NbCoGe (F-43m)

The starting structure is a calculated one from the Alexandria database (agm002332658).

How was it computed?
Our DFT code relaxed the cell in r2SCAN, with our DFT code's soft PAW datasets, plane waves to 500 eV, Gaussian smearing of 0.02 eV. That geometry also served for the hybrid HSE06 (our DFT code). A copy was also relaxed with PBEsol (our DFT code) and the machine-learned potential SevenNet-0.

Computing times, on virtual CPUs of a shared AMD EPYC server
Method | k-points | One run
r2SCAN (our DFT code) | 9×9×9 | 21 s on 1 CPU
r2SCAN (GPAW) | 9×9×9 | not given
PBEsol (our DFT code) | 9×9×9 | 14 s on 1 CPU
r2SCAN+rVV10 (our DFT code) | 9×9×9 | 43 s on 1 CPU
HSE06 (our DFT code) | 4×4×4 | 22 s on 1 CPU
HISS (our DFT code) | 4×4×4 | 26 s on 1 CPU
SevenNet-0 | n/a | under 1 s on 1 CPU
One run is the wall time to compute the 3-atom cell from scratch, at fixed geometry with those k-points, plus any analysis of its bands, orbitals and charges, which differs between methods. Semilocal runs correct the energies, forces and stresses of HSE06 (our DFT code) and HISS (our DFT code) for a coarse k-mesh, and a single run's time leaves them out.

The properties listed below are for a state with no moment on Co. The HSE06 k-mesh is coarse, which can put its gap about 0.1 eV off.

Where are the atoms?
Cubic, F-43m (No. 216), with a = 5.670 Å
Co 4d (1/4, 1/4, 3/4)
Ge 4b (0, 0, 1/2)
Nb 4a (0, 0, 0)

What does the calculation predict?
Property | Method and value
Band gap (eV) | r2SCAN gives 1.34, HSE06 gives 1.65, PBEsol gives 1.09
Formation energy (eV/atom) | r2SCAN gives −0.524, PBEsol gives −0.584, SevenNet-0 gives −0.377
Volume per atom (Å³) | r2SCAN gives 15.19, PBEsol gives 14.97, SevenNet-0 gives 16.02
Bulk modulus (GPa) | PBEsol gives 198, SevenNet-0 gives 155
Harmonic-mean electron mass (m_e) | r2SCAN gives 0.455, HSE06 gives 1.206, PBEsol gives 0.238
Shear modulus (GPa) | PBEsol gives 105, SevenNet-0 gives 31
Debye temperature from elasticity (K) | PBEsol gives 479, SevenNet-0 gives 266
Highest TO phonon at Γ (cm⁻¹) | PBEsol gives 283, SevenNet-0 gives 204

In r2SCAN the gap is indirect; the valence edge is mainly Co d; the conduction edge is mainly Nb d and Co d.

What is known of its stability?
At 0 K, PBEsol finds no imaginary vibration at the zone centre.